Relaxed structures: HfSiO4

In HfSiO4, one Hf atom in 6 was replaced by Sc, Y or Nb. All runs used one cell of 36 atoms, in which the atoms and the lattice relaxed.

Sc substituting for Hf in HfSiO4 (I41/amd), 1 in 6, relaxed in PBEsol (VASP):
{"group": "I-4m2", "cell": {"a": 6.565, "c": 17.917}, "sites": [["Hf", "2c", 0, 0.5, 0.25], ["Hf", "4e", 0, 0, 0.3333], ["Hf", "4f", 0, 0.5, 0.5824], ["O", "8i", 0, 0.1847, 0.561], ["O", "8i", 0, 0.1855, 0.2278], ["O", "8i", 0, 0.1904, 0.891], ["O", "8i", 0, 0.3134, 0.6898], ["O", "8i", 0, 0.315, 0.3557], ["O", "8i", 0, 0.3153, 0.0225], ["Sc", "2a", 0, 0, 0], ["Si", "2b", 0, 0, 0.5], ["Si", "2d", 0, 0.5, 0.75], ["Si", "4e", 0, 0, 0.1665], ["Si", "4f", 0, 0.5, 0.0829]]}

Y substituting for Hf in HfSiO4 (I41/amd), 1 in 6, relaxed in PBEsol (VASP):
{"group": "I-4m2", "cell": {"a": 6.615, "c": 17.979}, "sites": [["Hf", "2c", 0, 0.5, 0.25], ["Hf", "4e", 0, 0, 0.3338], ["Hf", "4f", 0, 0.5, 0.5833], ["O", "8i", 0, 0.1838, 0.5612], ["O", "8i", 0, 0.1854, 0.229], ["O", "8i", 0, 0.1923, 0.8877], ["O", "8i", 0, 0.3137, 0.69], ["O", "8i", 0, 0.3157, 0.3552], ["O", "8i", 0, 0.3228, 0.022], ["Si", "2b", 0, 0, 0.5], ["Si", "2d", 0, 0.5, 0.75], ["Si", "4e", 0, 0, 0.1687], ["Si", "4f", 0, 0.5, 0.084], ["Y", "2a", 0, 0, 0]]}

Nb substituting for Hf in HfSiO4 (I41/amd), 1 in 6, spin-polarized, relaxed in PBEsol (VASP):
{"group": "I-4m2", "cell": {"a": 6.566, "c": 17.833}, "sites": [["Hf", "2c", 0, 0.5, 0.25], ["Hf", "4e", 0, 0, 0.3333], ["Hf", "4f", 0, 0.5, 0.5819], ["Nb", "2a", 0, 0, 0], ["O", "8i", 0, 0.183, 0.8962], ["O", "8i", 0, 0.1847, 0.5611], ["O", "8i", 0, 0.185, 0.2268], ["O", "8i", 0, 0.3149, 0.3552], ["O", "8i", 0, 0.3152, 0.6888], ["O", "8i", 0, 0.3158, 0.0226], ["Si", "2b", 0, 0, 0.5], ["Si", "2d", 0, 0.5, 0.75], ["Si", "4e", 0, 0, 0.166], ["Si", "4f", 0, 0.5, 0.0836]]}
